Relaxed structures: CdZnMn4O8

Biaxial strain was applied to CdZnMn4O8 in the (001) plane. Positive strain is tensile. Indices refer to the conventional cell of the ordered crystal (F222). On the tetragonal axes of the simpler crystal in which Zn and Cd aren't told apart, (001) is of the type {001}. The atoms and the rest of the lattice relaxed, so that the only stress is the imposed one.

CdZnMn4O8 (F222), -1.5% biaxial strain in the (001) plane, spin-polarized, relaxed in PBEsol (Quantum ESPRESSO):
{"group": "F222", "cell": {"a": 7.894, "b": 8.046, "c": 9.808}, "sites": [["Cd", "4d", 0.25, 0.25, 0.75], ["Mn", "16k", 0.1268, 0.1272, 0.1193], ["O", "16k", 0.1111, 0.1084, 0.8947], ["O", "16k", 0.1332, 0.1358, 0.3694], ["Zn", "4b", 0, 0, 0.5]]}

CdZnMn4O8 (F222), +1.5% biaxial strain in the (001) plane, spin-polarized, relaxed in PBEsol (Quantum ESPRESSO):
{"group": "F222", "cell": {"a": 8.135, "b": 8.291, "c": 9.374}, "sites": [["Cd", "4d", 0.25, 0.25, 0.75], ["Mn", "16k", 0.1264, 0.1267, 0.1213], ["O", "16k", 0.1061, 0.1042, 0.8889], ["O", "16k", 0.1377, 0.1394, 0.3727], ["Zn", "4b", 0, 0, 0.5]]}

CdZnMn4O8 (F222), +3% biaxial strain in the (001) plane, spin-polarized, relaxed in PBEsol (Quantum ESPRESSO):
{"group": "F222", "cell": {"a": 8.255, "b": 8.413, "c": 9.143}, "sites": [["Cd", "4d", 0.25, 0.25, 0.75], ["Mn", "16k", 0.1262, 0.1264, 0.1223], ["O", "16k", 0.1038, 0.1025, 0.8859], ["O", "16k", 0.1398, 0.141, 0.3745], ["Zn", "4b", 0, 0, 0.5]]}

CdZnMn4O8 (F222), +3% biaxial strain in the (001) plane, other dimensions held, spin-polarized, relaxed in PBEsol (Quantum ESPRESSO):
{"group": "F222", "cell": {"a": 8.255, "b": 8.413, "c": 9.591}, "sites": [["Cd", "4d", 0.25, 0.25, 0.75], ["Mn", "16k", 0.1266, 0.127, 0.1181], ["O", "16k", 0.105, 0.1028, 0.8871], ["O", "16k", 0.14, 0.1419, 0.3779], ["Zn", "4b", 0, 0, 0.5]]}
